Computed properties of Nb2RuCu (P4mm)

This crystal was built from Ti2RuCu (P4mm; itself made from TiCu by substitution) by replacing Ti by Nb.

How was it computed?
VASP relaxed the cell in PBEsol, with PBE PAW potentials (Cu, Nb_sv, Ru_pv), a 500 eV cutoff, Gaussian smearing of 0.1 eV. A copy was also relaxed with the machine-learned potential PET-OMat-S.

Computing times, on virtual CPUs of a shared server
Method | k-points | One run
PBEsol (VASP) | 12×12×7 | 86 s on 1 CPU
LAK (VASP) | 12×12×7 | 7.8 min on 1 CPU
PET-OMat-S | n/a | under 1 s on 1 CPU
One run is the wall time to compute the 4-atom cell from scratch, at fixed geometry with those k-points, plus any analysis of its bands, orbitals and charges, which differs between methods.

The plasma energy is the unscreened one, from the bands' slopes on the Fermi surface, which was sampled on a fine grid of its own, and not on the k-mesh. It is not the plasmon's energy, which is shifted by transitions between bands. Among metals that have been measured, Drude fits to optical data mostly come within 10% of such values for simple and noble metals. They are up to about 40% lower for transition metals and their compounds, and lower still for strongly correlated ones. The mean over directions is a root mean square. The product ρλ of resistivity and mean free path follows from the Fermi surface alone, which was sampled on a fine grid of its own, and not on the k-mesh. It assumes one mean free path λ for all electrons, and gives neither ρ nor λ by itself. The smaller it is, the less resistivity a thin film's or wire's surfaces add. As a guide to real films it is rough: among metals that have been measured, fits to resistivity against thickness match it for some, and are larger for most, at times tenfold. The mean over directions is a harmonic one.

Where are the atoms?
data_Nb2RuCu
_symmetry_space_group_name_H-M 'P4mm'
_symmetry_Int_Tables_number 99
_cell_length_a 3.213
_cell_length_b 3.213
_cell_length_c 5.852
_cell_angle_alpha 90
_cell_angle_beta 90
_cell_angle_gamma 90
loop_
_atom_site_label
_atom_site_fract_x
_atom_site_fract_y
_atom_site_fract_z
Nb1 0 0 0.3545
Nb2 0.5 0.5 0.6528
Cu1 0 0 0.8785
Ru1 0.5 0.5 0.1142

What is known of its stability?
At 0 K, PBEsol finds no imaginary vibration at the zone centre.

What does the calculation predict?
Formation energy (eV/atom): PBEsol gives −0.023, PET-OMat-S gives −0.019
Volume per atom (Å³): PBEsol gives 15.10, PET-OMat-S gives 15.72
Drude plasma energy (mean over directions), in eV: PBEsol gives 4.36
Resistivity times mean free path, ρλ (mean over directions), in 10⁻¹⁶ Ω m²: PBEsol gives 12.38

It has no band gap in PBEsol, and the states at the Fermi level are mainly Nb d and Ru d.